Computed properties of Al7As3Sb4 (Cm)

This crystal was built from In7As3Sb4 (Cm; itself made from InSb by substitution) by replacing In by Al.

How was it computed?
The geometry is from r2SCAN (our DFT code, 500 eV cutoff) under symmetry constraints. Single-point runs followed with the hybrid HSE06 (our DFT code). Values from PBEsol (our DFT code) follow a separate relaxation.

Computing times, on virtual CPUs of a shared Intel Xeon (Granite Rapids) server
Method | k-points | One run
r2SCAN (our DFT code) | 6×6×3 | 2.6 min on 4 CPUs
r2SCAN (VASP) | 6×6×3 | not given
PBEsol (our DFT code) | 6×6×3 | 4.2 min on 1 CPU
HSE06 (our DFT code) | 3×3×2 | 19 min on 1 CPU
One run is the wall time to compute the 14-atom cell from scratch, at fixed geometry with those k-points, plus any analysis of its bands, orbitals and charges, which differs between methods.

Where are the atoms?
The crystal is monoclinic (Cm). Its primitive cell in extended XYZ format, in Å:
14
Lattice="0 -4.2181 0 -9.1579 2.1091 -0.0103 3.8453 0 -9.5902" pbc="T T T"
As 0.904 0 -2.495
As -2.42 -2.109 -3.772
As -5.734 0 -5.056
Al -9.069 -2.109 -0.166
Al -4.379 -2.109 -5.319
Al -3.392 -2.109 -1.508
Al 1.634 -2.109 -6.756
Al -6.925 0 -2.875
Al -1.879 0 -8.186
Al -1.06 0 -4.014
Sb -3.408 -2.109 -7.811
Sb 2.419 -2.109 -9.312
Sb -4.926 0 -1.121
Sb 0.085 0 -6.415

What does the calculation predict?
Band gap (eV): r2SCAN gives 1.18, HSE06 gives 1.50, PBEsol gives 0.79
Formation energy (eV/atom): r2SCAN gives −0.396, PBEsol gives −0.233
Volume per atom (Å³): r2SCAN gives 26.47, PBEsol gives 26.29
Harmonic-mean electron mass (m_e): r2SCAN gives 0.355
Harmonic-mean hole mass (m_e): r2SCAN gives 0.33

In r2SCAN the gap is indirect; the valence edge is mainly Sb p.

What is known of its stability?
At 0 K, the machine-learned potential PET-OMAD-S finds no imaginary vibration in a supercell of 56 atoms.